Hexagonal LaTlSeTe from first principles

This crystal was built from YTlSeTe (P-6m2) by replacing Y by La.

VASP relaxed the cell in HSE06, with PBE PAW potentials (Se, Te_GW, La, Tl_d), a 450 eV cutoff, Gaussian smearing of 0.02 eV, 25% exact exchange screened at 0.2 1/Å, and energies, forces and stresses corrected to twice the k-points along each axis by r2SCAN's change. A copy was also relaxed with r2SCAN (VASP), the machine-learned potential PET-OMat-S and the hybrid B3LYP (VASP).

Computing times, on virtual CPUs of a shared Intel Xeon server
Method | k-points | One run
HSE06 (VASP) | 3×3×1 | 4.5 min on 2 CPUs
r2SCAN (VASP) | 7×7×2 | 7.4 min on 1 CPU
B3LYP (VASP) | 4×4×1 | 2.6 min on 16 CPUs
PET-OMat-S | n/a | under 1 s on 1 CPU
One run is the wall time to compute the 8-atom cell from scratch, at fixed geometry with those k-points, plus any analysis of its bands, orbitals and charges, which differs between methods. Semilocal runs correct the energies, forces and stresses of HSE06 (VASP) and B3LYP (VASP) for a coarse k-mesh, and a single run's time leaves them out.

Spin-orbit coupling is left out of the properties listed below, though the crystal holds Te and Tl. B3LYP is a global hybrid with parameters that were fitted to molecules. The HSE06 k-mesh is coarse, which can put its gap about 0.1 eV off.

Hexagonal, P-6m2 (No. 187), with a = 4.511 Å, c = 15.993 Å
Se 2g (0, 0, 0.1389)
La 2h (1/3, 2/3, 0.2362)
Te 2i (2/3, 1/3, 0.3541)
Tl 1e (2/3, 1/3, 0), 1b (0, 0, 1/2)

La has 3 Se at 3.03 and 3 Te at 3.22 Å.

At 0 K, PBEsol in the program VASP finds no imaginary vibration at the zone centre.

Property | HSE06 | r2SCAN | PET-OMat-S | B3LYP
Band gap (eV) | 1.89 | 1.69 | n/a | 2.59
Formation energy (eV/atom) | −1.469 | −1.501 | −1.300 | n/a
Volume per atom (Å³) | 35.23 | 35.29 | 35.64 | 37.50
Bulk modulus (GPa) | 33 | 36 | 31 | n/a
Harmonic-mean hole mass (m_e) | n/a | 0.36 | n/a | n/a
Shear modulus (GPa) | 17 | 16 | 15 | n/a
Debye temperature from elasticity (K) | 163 | 161 | 154 | n/a

In HSE06 the gap is indirect; the valence edge is mainly Te p, Se p and Tl s. PBEsol in the program GPAW has no result, as it didn't converge within the allowed steps. LDA in the program GPAW has no result, as it didn't converge within the allowed steps.